Crystal record: Bi4Te4SeS (P2/m)

This crystal was modelled from Bi2Te2Se (R-3m) by replacing 50% of the Se by S in an ordered pattern.

Our DFT code relaxed the cell in r2SCAN+D3(BJ), with our DFT code's soft PAW datasets, plane waves to 500 eV, Gaussian smearing of 0.02 eV. A copy was also relaxed with the hybrid HSE06+D3(BJ) (our DFT code) and rVV10 (our DFT code).

Computing times, on virtual CPUs of a shared AMD EPYC server
Method | k-points | One run
r2SCAN+D3(BJ) (our DFT code) | 6×3×3 | 72 s on 1 CPU
r2SCAN+D3(BJ) (VASP) | 6×3×3 | not given
rVV10 (our DFT code) | 6×3×3 | 65 s on 1 CPU
SCAN+rVV10 (VASP) | 6×3×3 | not given
r2SCAN+D4 (VASP) | 6×3×3 | not given
DD-RSH-CAM (VASP) | 3×2×2 | not given
HSE06+D3(BJ) (our DFT code) | 4×2×2 | 2 min on 1 CPU
One run is the wall time to compute the 10-atom cell from scratch, at fixed geometry with those k-points, plus any analysis of its bands, orbitals and charges, which differs between methods. One run of DD-RSH-CAM (VASP) leaves out the run for its permittivity. Semilocal runs correct the energies, forces and stresses of HSE06+D3(BJ) (our DFT code) for a coarse k-mesh, and a single run's time leaves them out.

Spin-orbit coupling is left out of the properties listed below, though the crystal holds Bi and Te. The formation energy's elemental references include the S8 molecule. HSE06+D3(BJ) (our DFT code): In tests on layered crystals, this functional made a layer's own lattice about 1% too small, and put the layers about 3% too close. The HSE06+D3(BJ) k-mesh is coarse, which can put its gap about 0.05 eV off.

The crystal is monoclinic (P2/m). Its primitive cell in JSON:
{"lattice_angstrom": [[-2.1387, 3.7043, 0.0], [-6.4176, -3.7052, 0.0008], [2.1384, 1.2346, 10.2228]], "species": ["S", "Se", "Te", "Te", "Te", "Te", "Bi", "Bi", "Bi", "Bi"], "fractional": [[0.0, 0.0, 0.0], [0.5, 0.5, 0.0], [0.0, 0.2169, 0.6562], [0.5, 0.7177, 0.6487], [0.0, 0.7831, 0.3438], [0.5, 0.2823, 0.3513], [0.5, 0.8956, 0.1723], [0.0, 0.389, 0.178], [0.5, 0.1044, 0.8277], [0.0, 0.611, 0.822]]}

Method | Band gap (eV) | Formation energy (eV/atom) | Volume per atom (Å³) | Bulk modulus (GPa)
r2SCAN+D3(BJ) | 0.58 | −0.352 | 32.40 | n/a
HSE06+D3(BJ) | 0.44 | −0.342 | 30.05 | 43
rVV10 | 0.12 | −0.313 | 33.43 | 34

In r2SCAN+D3(BJ) the gap is direct in this ordered cell; the valence edge is mainly Te p; the conduction edge is mainly Bi p.

At 0 K, r2SCAN+D3(BJ) finds no imaginary vibration at the zone centre.